Relaxed structures: TaNb2N3

The amount of W in TaNb2N3 was varied, by putting it in place of one Ta atom (site 1 of 2) in cells of 36 and 24 atoms. In each cell the atoms and the lattice relaxed.

W substituting for Ta (site 1 of 2) in TaNb2N3 (Cm), 16.7% W, relaxed in PBE:
36
Lattice="-5.3528 -4.3666 -0.0474 5.3528 -4.3666 0.0474 -2.4434 0 8.3778" pbc="T T T"
Nb -2.887 -5.822 0.67
Nb 2.467 -4.367 0.716
Nb -2.887 -2.911 0.67
Nb -0.421 -7.276 1.395
Nb -0.422 -4.367 1.395
Nb -0.421 -1.457 1.395
N 1.259 -5.82 1.898
N -4.092 -4.367 1.851
N 1.259 -2.913 1.898
N -1.637 -5.82 2.563
N 3.711 -4.367 2.603
N -1.637 -2.913 2.563
Ta -3.693 -5.82 3.465
Ta 1.658 -4.367 3.515
Ta -3.693 -2.913 3.465
Nb -1.234 -7.277 4.187
Nb -1.222 -4.367 4.188
Nb -1.234 -1.456 4.187
N -4.889 -4.367 4.642
N 0.464 -5.807 4.696
N 0.464 -2.927 4.696
N -2.464 -5.824 5.343
N -2.464 -2.91 5.343
N 2.887 -4.367 5.399
Ta -4.514 -5.826 6.264
W 0.842 -4.367 6.309
Ta -4.514 -2.908 6.264
Nb -2.056 -7.281 6.969
Nb -2.033 -4.367 6.977
Nb -2.056 -1.452 6.969
N -0.352 -5.805 7.445
N -5.716 -4.367 7.402
N -0.352 -2.929 7.445
N -3.258 -5.819 8.128
N -3.258 -2.914 8.128
N 2.097 -4.367 8.173

W substituting for Ta (site 1 of 2) in TaNb2N3 (Cm), 25% W, relaxed in PBE:
24
Lattice="-5.3518 1.4561 -0.0488 -0.001 5.8211 0.0001 -2.9108 -1.455 -8.4152" pbc="T T T"
Nb -5.8 4.366 -7.75
Nb -5.798 1.456 -7.749
Nb -3.333 0.001 -7.02
Nb -3.335 2.911 -7.019
N -7.001 2.911 -6.569
N -7 5.822 -6.567
N -4.551 1.453 -5.854
N -4.55 4.369 -5.861
Ta -6.603 1.455 -4.953
Ta -6.601 4.368 -4.953
Nb -4.132 0.001 -4.233
Nb -4.149 2.911 -4.232
N -2.442 1.442 -3.721
N -2.445 4.38 -3.721
N -5.375 1.456 -3.073
N -5.378 4.367 -3.078
Ta -2.071 2.912 -2.112
W -2.073 5.819 -2.114
Nb -4.97 2.907 -1.459
Nb -4.956 5.826 -1.45
N -3.257 1.441 -0.984
N -3.258 4.381 -0.985
N -0.817 2.913 -0.253
N -0.814 5.819 -0.254
